Relaxed structures: Hf2CN

The amount of B in Hf2CN was varied, by putting it in place of one C atom in cells of 32 and 16 atoms. In each cell the atoms and the lattice relaxed.

B substituting for C in Hf2CN (P4/mmm), 12.5% B, relaxed in PBEsol (VASP):
{"group": "I4/mmm", "cell": {"a": 9.12, "c": 9.109}, "sites": [["B", "2a", 0, 0, 0], ["C", "2b", 0, 0, 0.5], ["C", "4c", 0, 0.5, 0], ["C", "8h", 0.2494, 0.2494, 0.5], ["Hf", "4d", 0, 0.5, 0.25], ["Hf", "4e", 0, 0, 0.2517], ["Hf", "8f", 0.25, 0.25, 0.25], ["Hf", "8i", 0, 0.2521, 0], ["Hf", "8j", 0, 0.2497, 0.5], ["N", "16n", 0, 0.2511, 0.2508]]}

B substituting for C in Hf2CN (P4/mmm), 25% B, relaxed in PBEsol (VASP):
{"group": "I4/mmm", "cell": {"a": 6.464, "c": 9.124}, "sites": [["B", "2b", 0, 0, 0.5], ["C", "2a", 0, 0, 0], ["C", "4c", 0, 0.5, 0], ["Hf", "4d", 0, 0.5, 0.25], ["Hf", "4e", 0, 0, 0.2487], ["Hf", "8h", 0.2483, 0.2483, 0], ["N", "8f", 0.25, 0.25, 0.25]]}
